Relaxed structures: SrFeCoSi2

Biaxial strain was applied to SrFeCoSi2 in the (001) plane. Positive strain is tensile. The atoms and the rest of the lattice relaxed, so that the only stress is the imposed one.

SrFeCoSi2 (I-4m2), relaxed in r2SCAN (our DFT code):
{"group": "I-4m2", "cell": {"a": 3.975, "c": 10.584}, "sites": [["Co", "2c", 0, 0.5, 0.25], ["Fe", "2d", 0, 0.5, 0.75], ["Si", "4e", 0, 0, 0.347], ["Sr", "2a", 0, 0, 0]]}

SrFeCoSi2 (I-4m2), relaxed in MS-B86bl (VASP):
{"group": "I-4m2", "cell": {"a": 3.989, "c": 10.582}, "sites": [["Co", "2c", 0, 0.5, 0.25], ["Fe", "2d", 0, 0.5, 0.75], ["Si", "4e", 0, 0, 0.3475], ["Sr", "2a", 0, 0, 0]]}

SrFeCoSi2 (I-4m2), relaxed in HSE06 (our DFT code):
{"group": "I-4m2", "cell": {"a": 3.988, "c": 10.498}, "sites": [["Co", "2c", 0, 0.5, 0.25], ["Fe", "2d", 0, 0.5, 0.75], ["Si", "4e", 0, 0, 0.3403], ["Sr", "2a", 0, 0, 0]]}

SrFeCoSi2 (I-4m2), relaxed in HISS (our DFT code):
{"group": "I-4m2", "cell": {"a": 3.989, "c": 10.471}, "sites": [["Co", "2c", 0, 0.5, 0.25], ["Fe", "2d", 0, 0.5, 0.75], ["Si", "4e", 0, 0, 0.336], ["Sr", "2a", 0, 0, 0]]}

SrFeCoSi2 (I-4m2), +0.75% biaxial strain in the (001) plane, relaxed in r2SCAN (our DFT code):
{"group": "I-4m2", "cell": {"a": 4.005, "c": 10.508}, "sites": [["Co", "2c", 0, 0.5, 0.25], ["Fe", "2d", 0, 0.5, 0.75], ["Si", "4e", 0, 0, 0.3467], ["Sr", "2a", 0, 0, 0]]}

SrFeCoSi2 (I-4m2), +0.75% biaxial strain in the (001) plane, relaxed in PBEsol (our DFT code):
{"group": "I-4m2", "cell": {"a": 3.984, "c": 10.197}, "sites": [["Co", "2c", 0, 0.5, 0.25], ["Fe", "2d", 0, 0.5, 0.75], ["Si", "4e", 0, 0, 0.3531], ["Sr", "2a", 0, 0, 0]]}

SrFeCoSi2 (I-4m2), +0.75% biaxial strain in the (001) plane, relaxed in MS-B86bl (VASP):
{"group": "I-4m2", "cell": {"a": 4.019, "c": 10.513}, "sites": [["Co", "2c", 0, 0.5, 0.25], ["Fe", "2d", 0, 0.5, 0.75], ["Si", "4e", 0, 0, 0.3471], ["Sr", "2a", 0, 0, 0]]}

SrFeCoSi2 (I-4m2), +0.75% biaxial strain in the (001) plane, relaxed in HSE06 (our DFT code):
{"group": "I-4m2", "cell": {"a": 4.018, "c": 10.436}, "sites": [["Co", "2c", 0, 0.5, 0.25], ["Fe", "2d", 0, 0.5, 0.75], ["Si", "4e", 0, 0, 0.34], ["Sr", "2a", 0, 0, 0]]}

SrFeCoSi2 (I-4m2), +0.75% biaxial strain in the (001) plane, relaxed in HISS (our DFT code):
{"group": "I-4m2", "cell": {"a": 4.018, "c": 10.422}, "sites": [["Co", "2c", 0, 0.5, 0.25], ["Fe", "2d", 0, 0.5, 0.75], ["Si", "4e", 0, 0, 0.3354], ["Sr", "2a", 0, 0, 0]]}

SrFeCoSi2 (I-4m2), +1.5% biaxial strain in the (001) plane, relaxed in r2SCAN (our DFT code):
{"group": "I-4m2", "cell": {"a": 4.035, "c": 10.439}, "sites": [["Co", "2c", 0, 0.5, 0.25], ["Fe", "2d", 0, 0.5, 0.75], ["Si", "4e", 0, 0, 0.3464], ["Sr", "2a", 0, 0, 0]]}

SrFeCoSi2 (I-4m2), +1.5% biaxial strain in the (001) plane, relaxed in PBEsol (our DFT code):
{"group": "I-4m2", "cell": {"a": 4.014, "c": 10.126}, "sites": [["Co", "2c", 0, 0.5, 0.25], ["Fe", "2d", 0, 0.5, 0.75], ["Si", "4e", 0, 0, 0.3529], ["Sr", "2a", 0, 0, 0]]}

SrFeCoSi2 (I-4m2), +1.5% biaxial strain in the (001) plane, relaxed in MS-B86bl (VASP):
{"group": "I-4m2", "cell": {"a": 4.049, "c": 10.449}, "sites": [["Co", "2c", 0, 0.5, 0.25], ["Fe", "2d", 0, 0.5, 0.75], ["Si", "4e", 0, 0, 0.3468], ["Sr", "2a", 0, 0, 0]]}

SrFeCoSi2 (I-4m2), +1.5% biaxial strain in the (001) plane, relaxed in HSE06 (our DFT code):
{"group": "I-4m2", "cell": {"a": 4.048, "c": 10.377}, "sites": [["Co", "2c", 0, 0.5, 0.25], ["Fe", "2d", 0, 0.5, 0.75], ["Si", "4e", 0, 0, 0.3397], ["Sr", "2a", 0, 0, 0]]}

SrFeCoSi2 (I-4m2), +1.5% biaxial strain in the (001) plane, relaxed in HISS (our DFT code):
{"group": "I-4m2", "cell": {"a": 4.048, "c": 10.37}, "sites": [["Co", "2c", 0, 0.5, 0.25], ["Fe", "2d", 0, 0.5, 0.75], ["Si", "4e", 0, 0, 0.335], ["Sr", "2a", 0, 0, 0]]}

SrFeCoSi2 (I-4m2), +2.25% biaxial strain in the (001) plane, relaxed in r2SCAN (our DFT code):
{"group": "I-4m2", "cell": {"a": 4.065, "c": 10.372}, "sites": [["Co", "2c", 0, 0.5, 0.25], ["Fe", "2d", 0, 0.5, 0.75], ["Si", "4e", 0, 0, 0.3463], ["Sr", "2a", 0, 0, 0]]}

SrFeCoSi2 (I-4m2), +2.25% biaxial strain in the (001) plane, relaxed in PBEsol (our DFT code):
{"group": "I-4m2", "cell": {"a": 4.043, "c": 10.059}, "sites": [["Co", "2c", 0, 0.5, 0.25], ["Fe", "2d", 0, 0.5, 0.75], ["Si", "4e", 0, 0, 0.3528], ["Sr", "2a", 0, 0, 0]]}

SrFeCoSi2 (I-4m2), +2.25% biaxial strain in the (001) plane, relaxed in MS-B86bl (VASP):
{"group": "I-4m2", "cell": {"a": 4.079, "c": 10.388}, "sites": [["Co", "2c", 0, 0.5, 0.25], ["Fe", "2d", 0, 0.5, 0.75], ["Si", "4e", 0, 0, 0.3466], ["Sr", "2a", 0, 0, 0]]}

SrFeCoSi2 (I-4m2), +2.25% biaxial strain in the (001) plane, relaxed in HSE06 (our DFT code):
{"group": "I-4m2", "cell": {"a": 4.078, "c": 10.319}, "sites": [["Co", "2c", 0, 0.5, 0.25], ["Fe", "2d", 0, 0.5, 0.75], ["Si", "4e", 0, 0, 0.3395], ["Sr", "2a", 0, 0, 0]]}

SrFeCoSi2 (I-4m2), +2.25% biaxial strain in the (001) plane, relaxed in HISS (our DFT code):
{"group": "I-4m2", "cell": {"a": 4.078, "c": 10.319}, "sites": [["Co", "2c", 0, 0.5, 0.25], ["Fe", "2d", 0, 0.5, 0.75], ["Si", "4e", 0, 0, 0.3347], ["Sr", "2a", 0, 0, 0]]}

SrFeCoSi2 (I-4m2), +2.25% biaxial strain in the (001) plane, other dimensions held, relaxed in r2SCAN (our DFT code):
{"group": "I-4m2", "cell": {"a": 4.065, "c": 10.585}, "sites": [["Co", "2c", 0, 0.5, 0.25], ["Fe", "2d", 0, 0.5, 0.75], ["Si", "4e", 0, 0, 0.3439], ["Sr", "2a", 0, 0, 0]]}

SrFeCoSi2 (I-4m2), +2.25% biaxial strain in the (001) plane, other dimensions held, relaxed in PBEsol (our DFT code):
{"group": "I-4m2", "cell": {"a": 4.043, "c": 10.272}, "sites": [["Co", "2c", 0, 0.5, 0.25], ["Fe", "2d", 0, 0.5, 0.75], ["Si", "4e", 0, 0, 0.3502], ["Sr", "2a", 0, 0, 0]]}

SrFeCoSi2 (I-4m2), +2.25% biaxial strain in the (001) plane, other dimensions held, relaxed in MS-B86bl (VASP):
{"group": "I-4m2", "cell": {"a": 4.079, "c": 10.582}, "sites": [["Co", "2c", 0, 0.5, 0.25], ["Fe", "2d", 0, 0.5, 0.75], ["Si", "4e", 0, 0, 0.3442], ["Sr", "2a", 0, 0, 0]]}

SrFeCoSi2 (I-4m2), +2.25% biaxial strain in the (001) plane, other dimensions held, relaxed in HSE06 (our DFT code):
{"group": "I-4m2", "cell": {"a": 4.078, "c": 10.498}, "sites": [["Co", "2c", 0, 0.5, 0.25], ["Fe", "2d", 0, 0.5, 0.75], ["Si", "4e", 0, 0, 0.3373], ["Sr", "2a", 0, 0, 0]]}

SrFeCoSi2 (I-4m2), +2.25% biaxial strain in the (001) plane, other dimensions held, relaxed in HISS (our DFT code):
{"group": "I-4m2", "cell": {"a": 4.078, "c": 10.472}, "sites": [["Co", "2c", 0, 0.5, 0.25], ["Fe", "2d", 0, 0.5, 0.75], ["Si", "4e", 0, 0, 0.333], ["Sr", "2a", 0, 0, 0]]}
